Relaxed structures: InAsS

In InAsS, one As atom in 8 was replaced by Si, P or Te. All runs used one cell of 24 atoms, in which the atoms and the lattice relaxed.

InAsS (P21/m), relaxed in PBEsol:
{"group": "P2_1/m", "cell": {"a": 3.946, "b": 3.835, "c": 8.417, "beta": 93.04}, "sites": [["As", "2e", 0.2884, 0.25, 0.49], ["In", "2e", 0.2608, 0.25, 0.1733], ["S", "2e", 0.2348, 0.25, 0.8695]]}

InAsS (P21/m), relaxed in r2SCAN:
{"group": "P2_1/m", "cell": {"a": 4.022, "b": 3.865, "c": 8.528, "beta": 94.53}, "sites": [["As", "2e", 0.2974, 0.25, 0.4839], ["In", "2e", 0.2726, 0.25, 0.171], ["S", "2e", 0.2272, 0.25, 0.8715]]}

InAsS (P21/m), relaxed in HSE06:
{"group": "P2_1/m", "cell": {"a": 4.206, "b": 3.897, "c": 8.413, "beta": 96.02}, "sites": [["As", "2e", 0.3101, 0.25, 0.4888], ["In", "2e", 0.172, 0.25, 0.1747], ["S", "2e", 0.234, 0.25, 0.8778]]}

InAsS (P21/m), relaxed in HISS+SOC (doubtful: it relaxed to a cell whose proportions differ from the given one's by over 8%):
{"group": "P2_1/m", "cell": {"a": 4.305, "b": 3.882, "c": 8.353, "beta": 97.22}, "sites": [["As", "2e", 0.316, 0.25, 0.4883], ["In", "2e", 0.1501, 0.25, 0.1759], ["S", "2e", 0.2317, 0.25, 0.8823]]}

Si substituting for As in InAsS (P21/m), 1 in 8, relaxed in PBEsol:
24
Lattice="7.9707 0 0.0834 3.9854 -7.5993 0.0417 -3.3924 0 -8.4397" pbc="T T T"
S 3.595 -6.663 -7.264
S -0.446 -2.827 -7.309
S 3.595 -2.836 -7.264
S 7.525 -6.672 -7.226
In 1.533 -0.952 -6.957
In 1.488 -4.75 -6.897
In 5.501 -4.75 -6.913
In 5.519 -0.948 -6.915
Si 1.434 -4.75 -4.265
As 1.501 -0.951 -4.296
As 5.487 -0.949 -4.254
As 5.471 -4.75 -4.241
As 3.03 -6.599 -4.053
As 3.03 -2.9 -4.053
As 7.144 -6.599 -4.022
As 7.144 -2.9 -4.022
In 3.069 -6.648 -1.412
In 7.049 -6.648 -1.366
In 3.069 -2.851 -1.412
In 7.049 -2.851 -1.366
S 4.999 -0.975 -1.079
S 1.013 -0.925 -1.121
S 4.991 -4.75 -1.021
S 8.976 -4.75 -1.046

Si substituting for As in InAsS (P21/m), 1 in 8, relaxed in r2SCAN:
24
Lattice="8.141 0 -0.0077 4.0705 -7.652 -0.0038 -3.3677 0 -8.5068" pbc="T T T"
S 3.78 -6.715 -7.421
S 7.781 -6.726 -7.43
S -0.36 -2.839 -7.423
S 3.78 -2.85 -7.421
In 5.656 -4.782 -7.068
In 1.628 -0.955 -7.079
In 5.699 -0.958 -7.083
In 1.536 -4.782 -7.014
Si 1.543 -4.782 -4.384
As 5.673 -4.782 -4.396
As 1.619 -0.959 -4.415
As 5.689 -0.954 -4.419
As 3.092 -6.645 -4.092
As 7.302 -6.645 -4.115
As 3.092 -2.92 -4.092
As 7.302 -2.92 -4.115
In 3.202 -6.69 -1.453
In 7.278 -6.701 -1.452
In 3.202 -2.875 -1.453
In 7.278 -2.864 -1.452
S 5.08 -4.782 -1.065
S 9.154 -4.782 -1.118
S 5.095 -0.989 -1.131
S 1.025 -0.924 -1.127

Si substituting for As in InAsS (P21/m), 1 in 8, relaxed in HSE06:
24
Lattice="8.2306 0 -0.003 4.1153 -7.6197 -0.0015 -3.4112 0 -8.4714" pbc="T T T"
S 3.795 -6.688 -7.418
S 7.842 -6.713 -7.43
S -0.389 -2.812 -7.427
S 3.795 -2.837 -7.418
In 1.362 -4.762 -6.974
In 5.541 -4.762 -6.998
In 1.486 -0.956 -7.031
In 5.601 -0.949 -7.032
Si 1.526 -4.762 -4.362
As 5.745 -0.964 -4.378
As 1.63 -0.941 -4.377
As 5.745 -4.762 -4.346
As 3.104 -6.628 -4.091
As 7.406 -6.602 -4.104
As 3.104 -2.896 -4.091
As 7.406 -2.923 -4.104
In 3.388 -6.66 -1.47
In 7.538 -6.674 -1.456
In 3.388 -2.864 -1.47
In 7.538 -2.85 -1.456
S 9.291 -4.762 -1.052
S 5.174 -0.988 -1.097
S 1.059 -0.917 -1.095
S 5.145 -4.762 -1.031

P substituting for As in InAsS (P21/m), 1 in 8, relaxed in PBEsol:
24
Lattice="7.8745 0 0.1029 3.9373 -7.6351 0.0514 -3.3729 0 -8.4403" pbc="T T T"
S 3.497 -6.679 -7.251
S -0.428 -2.872 -7.301
S 3.497 -2.865 -7.251
S 7.447 -6.672 -7.198
In 1.488 -4.772 -6.885
In 5.424 -4.772 -6.866
In 1.486 -0.952 -6.916
In 5.423 -0.956 -6.864
P 1.484 -4.772 -4.301
As 1.424 -0.951 -4.262
As 5.372 -4.772 -4.21
As 5.361 -0.958 -4.211
As 3.049 -6.623 -4.089
As 3.049 -2.921 -4.089
As 7.036 -6.683 -4.027
As 7.036 -2.861 -4.027
In 3.002 -6.666 -1.421
In 6.941 -6.678 -1.37
In 3.002 -2.878 -1.421
In 6.941 -2.866 -1.37
S 0.995 -0.955 -1.081
S 4.94 -4.772 -1.013
S 8.868 -4.772 -0.977
S 4.932 -0.954 -1.029

P substituting for As in InAsS (P21/m), 1 in 8, relaxed in r2SCAN:
24
Lattice="8.0447 0 -0.0003 4.0223 -7.6951 -0.0001 -3.3347 0 -8.4802" pbc="T T T"
S 3.718 -6.733 -7.387
S 7.752 -6.722 -7.384
S -0.293 -2.897 -7.383
S 3.718 -2.885 -7.387
In 1.612 -4.809 -6.994
In 5.629 -4.809 -7.026
In 1.606 -0.963 -7.026
In 5.628 -0.96 -7.026
P 1.642 -4.809 -4.411
As 5.595 -4.809 -4.371
As 1.561 -0.967 -4.374
As 5.584 -0.957 -4.374
As 3.152 -6.673 -4.121
As 7.204 -6.744 -4.108
As 3.152 -2.946 -4.121
As 7.204 -2.875 -4.108
In 3.028 -6.714 -1.456
In 7.048 -6.735 -1.456
In 3.028 -2.905 -1.456
In 7.048 -2.884 -1.456
S 5.05 -4.809 -1.073
S 9.062 -4.809 -1.09
S 1.02 -0.964 -1.09
S 5.042 -0.96 -1.09

P substituting for As in InAsS (P21/m), 1 in 8, relaxed in HSE06:
24
Lattice="8.0538 0 -0.0036 4.0269 -7.7242 -0.0018 -3.3359 0 -8.4189" pbc="T T T"
S 3.732 -6.758 -7.338
S 7.773 -6.747 -7.336
S -0.281 -2.908 -7.332
S 3.732 -2.897 -7.338
In 5.602 -4.828 -6.978
In 1.573 -0.97 -6.977
In 5.6 -0.961 -6.978
In 1.581 -4.828 -6.945
P 1.663 -4.828 -4.375
As 5.631 -4.828 -4.333
As 1.59 -0.976 -4.333
As 5.617 -0.955 -4.335
As 7.205 -6.773 -4.095
As 3.146 -6.694 -4.105
As 3.146 -2.961 -4.105
As 7.205 -2.882 -4.095
In 7.06 -6.763 -1.45
In 3.032 -6.735 -1.447
In 3.032 -2.92 -1.447
In 7.06 -2.892 -1.45
S 5.065 -4.828 -1.062
S 9.083 -4.828 -1.081
S 1.032 -0.969 -1.077
S 5.059 -0.962 -1.079

Te substituting for As in InAsS (P21/m), 1 in 8, relaxed in PBEsol:
24
Lattice="7.8416 0 0.1371 3.9208 -7.6907 0.0686 -3.3944 0 -8.645" pbc="T T T"
S 3.427 -6.715 -7.393
S -0.452 -2.891 -7.439
S 3.427 -2.898 -7.393
S 7.39 -6.722 -7.302
In 1.483 -4.807 -7.249
In 1.478 -0.971 -7.075
In 5.394 -4.807 -6.986
In 5.399 -0.952 -7.007
Te 1.388 -4.807 -4.361
As 1.379 -0.967 -4.373
As 5.296 -4.807 -4.289
As 5.299 -0.956 -4.305
As 3.14 -6.853 -4.102
As 6.918 -6.748 -4.06
As 6.918 -2.865 -4.06
As 3.14 -2.76 -4.102
In 2.968 -6.747 -1.401
In 6.902 -6.739 -1.359
In 2.968 -2.866 -1.401
In 6.902 -2.875 -1.359
S 4.9 -4.807 -1.169
S 0.993 -0.979 -1.104
S 4.913 -0.944 -1.036
S 8.846 -4.807 -0.948

Te substituting for As in InAsS (P21/m), 1 in 8, relaxed in r2SCAN:
24
Lattice="7.9762 0 0.0409 3.9881 -7.7482 0.0204 -3.3456 0 -8.7063" pbc="T T T"
S 3.593 -6.758 -7.541
S 7.645 -6.772 -7.498
S -0.331 -2.913 -7.539
S 3.593 -2.927 -7.541
In 1.65 -4.843 -7.371
In 5.644 -4.843 -7.161
In 1.654 -0.978 -7.196
In 5.642 -0.959 -7.175
Te 1.498 -4.843 -4.468
As 5.476 -4.843 -4.465
As 5.482 -0.995 -4.471
As 1.493 -0.942 -4.491
As 3.189 -6.929 -4.141
As 7.058 -6.776 -4.146
As 7.058 -2.909 -4.146
As 3.189 -2.757 -4.141
In 2.998 -6.802 -1.437
In 6.995 -6.785 -1.442
In 2.998 -2.884 -1.437
In 6.995 -2.9 -1.442
S 4.955 -4.843 -1.23
S 8.985 -4.843 -1.057
S 0.989 -0.992 -1.113
S 4.978 -0.945 -1.092
